Relaxed structures: BN

Biaxial strain was applied to BN in the (001) plane. Positive strain is tensile. The atoms and the rest of the lattice relaxed, so that the only stress is the imposed one.

BN (F-43m), -1.5% biaxial strain in the (001) plane, relaxed in PBE+D3(BJ) (VASP):
{"group": "I-4m2", "cell": {"a": 2.513, "c": 3.631}, "sites": [["B", "2a", 0, 0, 0], ["N", "2c", 0, 0.5, 0.25]]}

BN (F-43m), -1.5% biaxial strain in the (001) plane, relaxed in revTPSS (VASP):
{"group": "I-4m2", "cell": {"a": 2.521, "c": 3.644}, "sites": [["B", "2a", 0, 0, 0], ["N", "2c", 0, 0.5, 0.25]]}

BN (F-43m), -1.5% biaxial strain in the (001) plane, relaxed in PBE (SIESTA):
{"group": "I-4m2", "cell": {"a": 2.533, "c": 3.66}, "sites": [["B", "2a", 0, 0, 0], ["N", "2c", 0, 0.5, 0.25]]}

BN (F-43m), -3% biaxial strain in the (001) plane, relaxed in PBEsol (Quantum ESPRESSO):
{"group": "I-4m2", "cell": {"a": 2.474, "c": 3.656}, "sites": [["B", "2a", 0, 0, 0], ["N", "2c", 0, 0.5, 0.25]]}

BN (F-43m), -3% biaxial strain in the (001) plane, relaxed in PBE+D3(BJ) (VASP):
{"group": "I-4m2", "cell": {"a": 2.474, "c": 3.655}, "sites": [["B", "2a", 0, 0, 0], ["N", "2c", 0, 0.5, 0.25]]}

BN (F-43m), -3% biaxial strain in the (001) plane, relaxed in revTPSS (VASP):
{"group": "I-4m2", "cell": {"a": 2.482, "c": 3.668}, "sites": [["B", "2a", 0, 0, 0], ["N", "2c", 0, 0.5, 0.25]]}

BN (F-43m), -3% biaxial strain in the (001) plane, relaxed in PBE (SIESTA):
{"group": "I-4m2", "cell": {"a": 2.494, "c": 3.683}, "sites": [["B", "2a", 0, 0, 0], ["N", "2c", 0, 0.5, 0.25]]}

BN (F-43m), -4.5% biaxial strain in the (001) plane, relaxed in PBEsol (Quantum ESPRESSO):
{"group": "I-4m2", "cell": {"a": 2.436, "c": 3.681}, "sites": [["B", "2a", 0, 0, 0], ["N", "2c", 0, 0.5, 0.25]]}

BN (F-43m), -4.5% biaxial strain in the (001) plane, relaxed in PBE+D3(BJ) (VASP):
{"group": "I-4m2", "cell": {"a": 2.436, "c": 3.678}, "sites": [["B", "2a", 0, 0, 0], ["N", "2c", 0, 0.5, 0.25]]}

BN (F-43m), -4.5% biaxial strain in the (001) plane, relaxed in revTPSS (VASP):
{"group": "I-4m2", "cell": {"a": 2.444, "c": 3.692}, "sites": [["B", "2a", 0, 0, 0], ["N", "2c", 0, 0.5, 0.25]]}

BN (F-43m), -4.5% biaxial strain in the (001) plane, relaxed in PBE (SIESTA):
{"group": "I-4m2", "cell": {"a": 2.456, "c": 3.706}, "sites": [["B", "2a", 0, 0, 0], ["N", "2c", 0, 0.5, 0.25]]}

BN (F-43m), -4.5% biaxial strain in the (001) plane, other dimensions held, relaxed in PBEsol (Quantum ESPRESSO):
{"group": "I-4m2", "cell": {"a": 2.436, "c": 3.607}, "sites": [["B", "2a", 0, 0, 0], ["N", "2c", 0, 0.5, 0.25]]}

BN (F-43m), -4.5% biaxial strain in the (001) plane, other dimensions held, relaxed in PBE+D3(BJ) (VASP):
{"group": "I-4m2", "cell": {"a": 2.436, "c": 3.608}, "sites": [["B", "2a", 0, 0, 0], ["N", "2c", 0, 0.5, 0.25]]}

BN (F-43m), -4.5% biaxial strain in the (001) plane, other dimensions held, relaxed in revTPSS (VASP):
{"group": "I-4m2", "cell": {"a": 2.444, "c": 3.619}, "sites": [["B", "2a", 0, 0, 0], ["N", "2c", 0, 0.5, 0.25]]}

BN (F-43m), -4.5% biaxial strain in the (001) plane, other dimensions held, relaxed in PBE (SIESTA):
{"group": "I-4m2", "cell": {"a": 2.456, "c": 3.636}, "sites": [["B", "2a", 0, 0, 0], ["N", "2c", 0, 0.5, 0.25]]}
